Relaxed structures: HfOS

Films of HfOS with (001) faces were cut to different thicknesses. Each has the bulk's composition, and bare surfaces. Indices refer to the conventional cell of the ordered crystal (P213). The in-plane lattice was held at the bulk's, and all atoms relaxed.

The (001) surface of HfOS (P213), 5.7 Å film, relaxed in PBEsol (GPAW) (doubtful):
12
Lattice="5.6529 0 0 0 5.6529 0 0 0 17.8695" pbc="T T F"
O 0.922 0.92 6.78
S 3.298 5.079 6.983
Hf 4.771 1.223 7.342
O 3.28 2.421 8
S 0.464 3.41 8.214
Hf 1.87 1.078 8.527
Hf 3.783 3.905 9.343
S 5.189 0.583 9.655
O 2.373 5.248 9.869
Hf 0.882 4.05 10.528
S 2.355 2.253 10.887
O 4.731 3.747 11.089

The (001) surface of HfOS (P213), 8.5 Å film, relaxed in PBEsol (GPAW) (doubtful):
18
Lattice="5.6529 0 0 0 5.6529 0 0 0 20.696" pbc="T T F"
O 0.774 0.58 6.844
S 3.306 5.06 7.011
Hf 4.724 1.34 7.27
S 0.361 3.296 7.957
O 3.152 2.326 8.196
Hf 1.784 0.884 8.495
Hf 3.91 3.87 9.285
S 5.119 0.545 9.7
O 2.282 5.025 9.808
O 5.108 3.454 10.888
S 2.292 2.282 10.996
Hf 1.084 4.609 11.411
Hf 4.611 1.942 12.201
O 0.325 0.5 12.5
S 3.188 5.183 12.739
Hf 1.898 1.487 13.426
S 0.479 3.42 13.685
O 3.6 2.246 13.852
